Relaxed structures: Sr2HfTiO6

In Sr2HfTiO6, every Ti atom was replaced by Mn, Sn or Pb. Each began in the structure of Sr2HfTiO6, and the atoms and the lattice relaxed within its symmetry.

Sr2HfMnO6 (P4/mmm), spin-polarized, not the ground state, unstable to distortion according to a learned potential, relaxed in PBEsol (VASP):
{"group": "P4/mmm", "cell": {"a": 3.99, "c": 7.792}, "sites": [["Hf", "1c", 0.5, 0.5, 0], ["Mn", "1d", 0.5, 0.5, 0.5], ["O", "2e", 0, 0.5, 0.5], ["O", "2f", 0, 0.5, 0], ["O", "2h", 0.5, 0.5, 0.2647], ["Sr", "2g", 0, 0, 0.2673]]}

Sr2HfMnO6 (P4/mmm), held on the lattice of Sr2HfTiO6, spin-polarized, relaxed in PBEsol (VASP):
{"group": "P4/mmm", "cell": {"a": 4.015, "c": 7.962}, "sites": [["Hf", "1c", 0.5, 0.5, 0], ["Mn", "1d", 0.5, 0.5, 0.5], ["O", "2e", 0, 0.5, 0.5], ["O", "2f", 0, 0.5, 0], ["O", "2h", 0.5, 0.5, 0.265], ["Sr", "2g", 0, 0, 0.2695]]}
